Relaxed structures: Sr2BiNbO6

In Sr2BiNbO6, every O atom was replaced by S or Se. Each began in the structure of Sr2BiNbO6, and the atoms and the lattice relaxed within its symmetry.

Sr2BiNbO6 (P4/mmm), unstable to distortion according to a learned potential, relaxed in PBE (VASP):
{"group": "P4/mmm", "cell": {"a": 4.28, "c": 8.512}, "sites": [["Bi", "1b", 0, 0, 0.5], ["Nb", "1a", 0, 0, 0], ["O", "2e", 0, 0.5, 0.5], ["O", "2f", 0, 0.5, 0], ["O", "2g", 0, 0, 0.2254], ["Sr", "2h", 0.5, 0.5, 0.2479]]}
